Computed properties of VMoNi4 (C2/m)

The starting structure is that of VNi2 (Immm), with half of the V replaced by Mo in one ordered arrangement.

The geometry is from PBE (420 eV cutoff) under symmetry constraints. Values from the machine-learned potential PET-OMat-S follow a separate relaxation.

Computing times, on virtual CPUs of a shared Intel Xeon (Granite Rapids) server
Method | k-points | One run
PBE | 15×15×15 | 80 s on 8 CPUs
r2SCAN | 15×15×15 | 2.8 min on 4 CPUs
PET-OMat-S | n/a | under 1 s on 1 CPU
One run is the wall time to compute the 6-atom cell from scratch, at fixed geometry with those k-points, plus any analysis of its bands, orbitals and charges, which differs between methods.

The density of states is a broadened average over interpolated bands, and can be 20% or more from the value at the Fermi level itself. The properties listed below are for a state with no moment on Ni.

Property | PBE | PET-OMat-S
Formation energy (eV/atom) | −0.172 | −0.160
Volume per atom (Å³) | 11.93 | 11.87
Bulk modulus (GPa) | n/a | 211
Density of states at E_F (states/eV per atom) | 0.80 | n/a
Highest phonon at Γ (cm⁻¹) | 281 | 284

It has no band gap in PBE, and the states at the Fermi level are mainly Ni d and V d.

At 0 K, PBE finds no imaginary vibration at the zone centre.

The crystal is monoclinic, C2/m (No. 12), with a = 8.473 Å, b = 2.588 Å, c = 7.210 Å, β = 115.1°. Its sites are V 2a (0, 0, 0); Ni 4i (0.668, 0, 0.329), 4i (0.332, 0, 0.161); Mo 2c (0, 0, 1/2).